Relaxed structures: SrF2

Hydrostatic pressure was applied to SrF2. The atoms and the lattice relaxed at each pressure.

SrF2 (Fm-3m), relaxed in PBEsol (Quantum ESPRESSO):
{"group": "Fm-3m", "cell": {"a": 5.751}, "sites": [["F", "8c", 0.25, 0.25, 0.25], ["Sr", "4a", 0, 0, 0]]}

SrF2 (Fm-3m), relaxed in SCAN (GPAW):
{"group": "Fm-3m", "cell": {"a": 5.782}, "sites": [["F", "8c", 0.25, 0.25, 0.25], ["Sr", "4a", 0, 0, 0]]}

SrF2 (Fm-3m), at 5 GPa, relaxed in PBEsol (Quantum ESPRESSO):
{"group": "Fm-3m", "cell": {"a": 5.638}, "sites": [["F", "8c", 0.25, 0.25, 0.25], ["Sr", "4a", 0, 0, 0]]}

SrF2 (Fm-3m), at 5 GPa, relaxed in PBE (GPAW):
{"group": "Fm-3m", "cell": {"a": 5.735}, "sites": [["F", "8c", 0.25, 0.25, 0.25], ["Sr", "4a", 0, 0, 0]]}

SrF2 (Fm-3m), at 5 GPa, relaxed in SCAN (GPAW):
{"group": "Fm-3m", "cell": {"a": 5.67}, "sites": [["F", "8c", 0.25, 0.25, 0.25], ["Sr", "4a", 0, 0, 0]]}

SrF2 (Fm-3m), at 10 GPa, relaxed in PBEsol (Quantum ESPRESSO):
{"group": "Fm-3m", "cell": {"a": 5.551}, "sites": [["F", "8c", 0.25, 0.25, 0.25], ["Sr", "4a", 0, 0, 0]]}

SrF2 (Fm-3m), at 10 GPa, relaxed in PBE (GPAW):
{"group": "Fm-3m", "cell": {"a": 5.637}, "sites": [["F", "8c", 0.25, 0.25, 0.25], ["Sr", "4a", 0, 0, 0]]}

SrF2 (Fm-3m), at 10 GPa, relaxed in SCAN (GPAW):
{"group": "Fm-3m", "cell": {"a": 5.583}, "sites": [["F", "8c", 0.25, 0.25, 0.25], ["Sr", "4a", 0, 0, 0]]}

SrF2 (Fm-3m), at 15 GPa, relaxed in PBEsol (Quantum ESPRESSO):
{"group": "Fm-3m", "cell": {"a": 5.478}, "sites": [["F", "8c", 0.25, 0.25, 0.25], ["Sr", "4a", 0, 0, 0]]}

SrF2 (Fm-3m), at 15 GPa, relaxed in PBE (GPAW):
{"group": "Fm-3m", "cell": {"a": 5.558}, "sites": [["F", "8c", 0.25, 0.25, 0.25], ["Sr", "4a", 0, 0, 0]]}

SrF2 (Fm-3m), at 15 GPa, relaxed in SCAN (GPAW):
{"group": "Fm-3m", "cell": {"a": 5.512}, "sites": [["F", "8c", 0.25, 0.25, 0.25], ["Sr", "4a", 0, 0, 0]]}

SrF2 (Fm-3m), at 20 GPa, relaxed in PBEsol (Quantum ESPRESSO):
{"group": "Fm-3m", "cell": {"a": 5.417}, "sites": [["F", "8c", 0.25, 0.25, 0.25], ["Sr", "4a", 0, 0, 0]]}

SrF2 (Fm-3m), at 20 GPa, relaxed in PBE (GPAW):
{"group": "Fm-3m", "cell": {"a": 5.492}, "sites": [["F", "8c", 0.25, 0.25, 0.25], ["Sr", "4a", 0, 0, 0]]}

SrF2 (Fm-3m), at 20 GPa, relaxed in SCAN (GPAW):
{"group": "Fm-3m", "cell": {"a": 5.452}, "sites": [["F", "8c", 0.25, 0.25, 0.25], ["Sr", "4a", 0, 0, 0]]}
